Relaxed structures from a DFT study of Sn on Se's site in CdSe (P63mc)

They can include metastable forms and reference structures, such as a clean host or a free molecule. Learned potentials proposed many of the starting structures, and made any amorphous part.

A periodic cell (Cd24Se23Sn, net moment 2 μB), relaxed in DD-RSH-CAM:
48
Lattice="8.6326 0 -7.0431 -4.3163 7.476 -7.0431 4.3163 7.476 7.0431" pbc="T T T"
Cd 4.316 5 -10.559
Se 6.477 8.7 -7.968
Se 4.323 4.992 -7.919
Se 2.165 8.712 -7.817
Cd 4.352 9.985 -7.054
Cd 8.612 9.963 -7.064
Cd 2.161 6.196 -7.016
Cd 6.485 6.223 -7.032
Cd 0.004 9.985 -7.007
Se 4.283 2.55 -4.437
Sn 8.649 2.524 -4.416
Se -2.107 6.105 -4.433
Se 2.15 6.237 -4.378
Se 6.414 6.332 -4.398
Se 0.063 9.998 -4.375
Se 4.321 9.995 -4.407
Se 8.621 9.997 -4.417
Se 6.479 13.754 -4.357
Cd -1.995 8.571 -3.589
Cd 0.045 4.926 -3.495
Cd 4.318 5.023 -3.507
Cd 2.201 8.723 -3.502
Cd 6.471 8.789 -3.498
Cd 4.319 12.472 -3.537
Cd 6.288 1.251 -3.377
Cd 8.491 5.071 -3.37
Se 2.29 1.173 -0.982
Se -0.008 4.929 -0.857
Se 4.295 4.985 -0.866
Se 2.148 8.704 -0.86
Se 6.479 8.721 -0.86
Se 10.781 8.714 -0.94
Se 4.338 12.439 -0.893
Se -0.018 12.466 -0.856
Se 8.63 5.039 -0.742
Cd 0.1 2.347 -0.188
Cd 2.126 6.208 0.021
Cd 6.43 6.237 0.036
Cd 10.81 6.274 0.046
Cd 4.311 9.96 -0.016
Cd 8.652 9.973 -0.038
Cd 2.175 13.67 -0.029
Se 4.316 9.938 2.628
Se 2.084 6.21 2.663
Se 6.446 6.201 2.666
Cd 6.485 8.702 3.433
Cd 4.253 5.016 3.545
Cd 2.135 8.711 3.457

A periodic cell (Cd24Se23Sn, charge -1, net moment 1 μB), relaxed in DD-RSH-CAM:
48
Lattice="8.6326 0 -7.0431 -4.3163 7.476 -7.0431 4.3163 7.476 7.0431" pbc="T T T"
Cd 4.378 5.022 -10.557
Cd 6.427 8.582 -10.42
Cd 2.106 8.687 -10.401
Se 4.337 4.981 -7.91
Se 2.121 8.728 -7.779
Se 6.519 8.667 -7.773
Cd 8.569 2.471 -7.144
Cd -2.17 6.27 -7.089
Cd 4.346 9.981 -7.071
Cd 2.173 6.203 -7.031
Cd 6.517 6.16 -6.962
Cd -0.084 9.95 -6.963
Sn 8.69 2.515 -4.454
Se -2.089 6.152 -4.457
Se 4.36 2.497 -4.433
Se 2.218 6.232 -4.395
Se 4.297 10.002 -4.404
Se 8.64 10.017 -4.398
Se 6.497 13.71 -4.357
Se 6.435 6.326 -4.339
Se -0.039 9.928 -4.328
Cd 0.058 4.96 -3.603
Cd 4.355 4.969 -3.498
Cd 2.158 8.733 -3.533
Cd 6.465 8.805 -3.529
Cd 4.32 12.474 -3.536
Cd 8.549 5.009 -3.416
Se 2.169 1.245 -0.983
Se -0.012 5 -0.988
Se 10.736 8.68 -1.014
Se 4.297 4.957 -0.851
Se 2.162 8.707 -0.881
Se 6.47 8.721 -0.879
Se -0.01 12.469 -0.886
Se 4.318 12.471 -0.887
Se 8.638 5.036 -0.753
Cd 2.11 6.196 -0.013
Cd 6.438 6.229 0.02
Cd 10.815 6.274 0.04
Cd 8.657 9.945 -0.041
Cd 0.028 9.988 0.006
Cd 4.314 9.973 -0.037
Se 2.122 6.221 2.623
Se 4.352 9.942 2.594
Se 6.453 6.21 2.657
Cd 2.166 8.711 3.41
Cd 6.522 8.719 3.45
Cd 4.27 4.97 3.502

A periodic cell (Cd24Se23Sn, charge -2), relaxed in DD-RSH-CAM:
48
Lattice="8.6326 0 -7.0431 -4.3163 7.476 -7.0431 4.3163 7.476 7.0431" pbc="T T T"
Cd 4.357 5.071 -10.559
Cd 2.149 8.725 -10.508
Cd 6.485 8.746 -10.474
Se 4.334 4.978 -7.905
Se 2.069 8.691 -7.812
Se 6.514 8.664 -7.79
Cd 4.294 9.952 -7.16
Cd 8.604 2.514 -7.061
Cd -2.189 6.267 -7.06
Cd 2.16 6.2 -7.037
Cd -0.09 9.923 -6.953
Cd 6.47 13.748 -6.952
Cd 6.51 6.171 -6.944
Se 4.333 9.957 -4.461
Se 4.253 2.472 -4.437
Sn 8.632 2.48 -4.397
Se -2.106 6.224 -4.434
Se 2.248 6.208 -4.394
Se 8.635 10.047 -4.39
Se 6.491 6.275 -4.32
Se 0.089 9.949 -4.328
Se 6.425 13.645 -4.325
Cd 0.042 5.012 -3.616
Cd 4.391 4.92 -3.509
Cd 8.714 4.982 -3.469
Cd 2.236 8.701 -3.532
Cd 6.483 8.766 -3.549
Cd 4.277 12.403 -3.529
Se 2.15 1.232 -0.973
Se -0.022 5.02 -0.999
Se 10.751 8.688 -0.969
Se 4.293 4.938 -0.855
Se 2.155 8.708 -0.881
Se 6.459 8.711 -0.889
Se -0.033 12.473 -0.871
Se 4.292 12.45 -0.874
Se 8.635 5.032 -0.777
Cd 2.111 6.186 -0.023
Cd 6.44 6.211 0.011
Cd 8.652 9.939 -0.021
Cd 0.007 9.984 0.011
Cd 4.308 9.956 -0.022
Se 2.2 6.324 2.602
Se 4.326 9.987 2.605
Se 6.442 6.195 2.653
Cd 4.259 4.971 3.514
Cd 6.46 8.697 3.46
Cd 2.155 8.779 3.466

A periodic cell (Cd24Se23Sn, charge +2, net moment 2 μB), relaxed in DD-RSH-CAM:
48
Lattice="8.6326 0 -7.0431 -4.3163 7.476 -7.0431 4.3163 7.476 7.0431" pbc="T T T"
Cd 4.373 4.929 -10.524
Cd 1.763 8.474 -10.388
Se 4.296 4.944 -7.908
Se 2.194 8.702 -7.875
Se 6.479 8.715 -7.883
Cd 6.434 6.196 -7.079
Cd 2.152 6.188 -7.022
Cd 0.031 9.947 -7.013
Cd 8.649 9.927 -7.009
Cd 4.341 9.97 -7.037
Cd 6.536 13.702 -6.995
Sn 9.375 3.296 -4.601
Se 4.371 2.547 -4.455
Se -2.223 6.279 -4.454
Se 2.089 6.178 -4.393
Se 6.249 6.401 -4.442
Se 8.666 9.909 -4.371
Se 0.147 9.972 -4.394
Se 4.263 10.021 -4.406
Se 6.515 13.648 -4.368
Cd -0.111 4.929 -3.662
Cd 2.199 1.337 -3.555
Cd 4.235 4.996 -3.463
Cd 2.236 8.631 -3.464
Cd 10.757 8.561 -3.548
Cd 6.415 8.879 -3.492
Cd 0.044 12.425 -3.454
Cd 4.281 12.476 -3.506
Cd -1.842 8.627 -3.412
Cd 8.186 5.508 -3.089
Se -0.05 5.054 -1
Se 2.229 1.236 -0.91
Se 6.465 8.701 -0.864
Se 10.815 8.667 -0.908
Se 4.308 12.455 -0.866
Se 4.307 4.952 -0.84
Se 2.171 8.687 -0.828
Se -0.014 12.411 -0.843
Se 8.583 5.057 -0.632
Cd 0.042 2.535 -0.402
Cd 2.131 6.194 -0.068
Cd 8.642 9.922 -0.07
Cd 2.138 13.692 -0.057
Cd 4.322 9.971 -0.002
Cd 6.35 6.271 0.143
Se 1.99 5.813 2.612
Se 4.259 9.864 2.648
Se 6.434 6.293 2.748
